Relaxed structures: CoCrAs2

Films of CoCrAs2 with (100) faces were cut to different thicknesses. Each has the bulk's composition, and bare surfaces. Indices refer to the conventional cell of the ordered crystal (Pmn21). The in-plane lattice was held at the bulk's, and all atoms relaxed.

CoCrAs2 (Pmn21), spin-polarized, relaxed in r2SCAN:
{"group": "Pmn2_1", "cell": {"a": 3.674, "b": 5.267, "c": 6.251}, "sites": [["As", "2a", 0, 0.037, 0.3886], ["As", "2a", 0, 0.5091, 0.708], ["Co", "2a", 0, 0.7475, 0.0691], ["Cr", "2a", 0, 0.2458, 0.0296]]}

The (100) surface of CoCrAs2 (Pmn21), 3.5 Å film, spin-polarized, relaxed in r2SCAN:
8
Lattice="5.2665 0 0 0 6.2524 0 0 0 14.7323" pbc="T T F"
As 2.633 1.258 6.076
As 0 4.384 6.076
Cr 1.317 2.821 7.366
Co 3.95 2.821 7.366
Co 1.317 5.947 7.366
Cr 3.95 5.947 7.366
As 0 1.258 8.656
As 2.633 4.384 8.656

The (100) surface of CoCrAs2 (Pmn21), 3.5 Å film, spin-polarized, relaxed in PBEsol:
8
Lattice="5.3348 0 0 0 5.9496 0 0 0 14.7323" pbc="T T F"
As 2.667 1.197 6.164
As 0 4.172 6.164
Cr 1.334 2.684 7.366
Co 4.001 2.684 7.366
Co 1.334 5.659 7.366
Cr 4.001 5.659 7.366
As 0 1.197 8.569
As 2.667 4.172 8.569

The (100) surface of CoCrAs2 (Pmn21), 5.2 Å film, spin-polarized, relaxed in r2SCAN:
12
Lattice="5.2665 0 0 0 6.2524 0 0 0 16.4646" pbc="T T F"
As 5.023 3.92 6.335
As 2.258 1.646 6.504
Cr 4.027 6.236 6.49
Co 1.333 5.624 6.853
As 0.297 0.93 8.232
Co 3.869 2.548 8.232
Cr 1.221 3.234 8.232
As 3.059 4.794 8.232
Co 1.333 5.624 9.612
As 2.258 1.646 9.961
Cr 4.027 6.236 9.974
As 5.023 3.92 10.129

The (100) surface of CoCrAs2 (Pmn21), 5.2 Å film, spin-polarized, relaxed in PBEsol:
12
Lattice="5.3348 0 0 0 5.9496 0 0 0 16.4646" pbc="T T F"
As 5.112 3.741 6.438
As 2.302 1.575 6.548
Cr 4.062 5.945 6.532
Co 1.367 5.376 6.935
As 0.243 0.862 8.232
Co 3.906 2.37 8.232
Cr 1.253 3.058 8.232
As 3.08 4.549 8.232
Co 1.367 5.376 9.53
As 2.302 1.575 9.917
Cr 4.062 5.945 9.933
As 5.112 3.741 10.026

The (100) surface of CoCrAs2 (Pmn21), 6.9 Å film, spin-polarized, relaxed in r2SCAN:
16
Lattice="5.2665 0 0 0 6.2524 0 0 0 18.197" pbc="T T F"
As 5.024 3.954 6.341
As 2.298 1.622 6.369
Cr 3.979 6.19 6.497
Co 1.307 5.675 6.942
Cr 1.274 3.089 8.037
Co 3.903 2.613 8.228
As 0.172 0.841 8.277
As 2.962 4.836 8.278
As 2.305 1.71 9.919
As 5.094 3.967 9.92
Co 1.364 5.739 9.969
Cr 3.992 6.215 10.16
Co 3.96 2.549 11.255
Cr 1.288 3.064 11.7
As 2.969 4.748 11.828
As 0.242 0.827 11.856

The (100) surface of CoCrAs2 (Pmn21), 6.9 Å film, spin-polarized, relaxed in PBEsol:
16
Lattice="5.3348 0 0 0 5.9496 0 0 0 18.197" pbc="T T F"
As 5.042 3.746 6.428
As 2.274 1.533 6.466
Cr 4.079 0.021 6.559
Co 1.305 5.39 6.901
Cr 1.278 2.988 8.089
Co 3.927 2.386 8.188
As 0.262 0.77 8.337
As 2.977 4.641 8.263
As 2.358 1.666 9.934
As 5.073 3.745 9.86
Co 1.408 5.361 10.009
Cr 4.057 0.013 10.108
Co 4.03 2.415 11.296
Cr 1.256 2.996 11.638
As 3.06 4.508 11.731
As 0.293 0.771 11.769
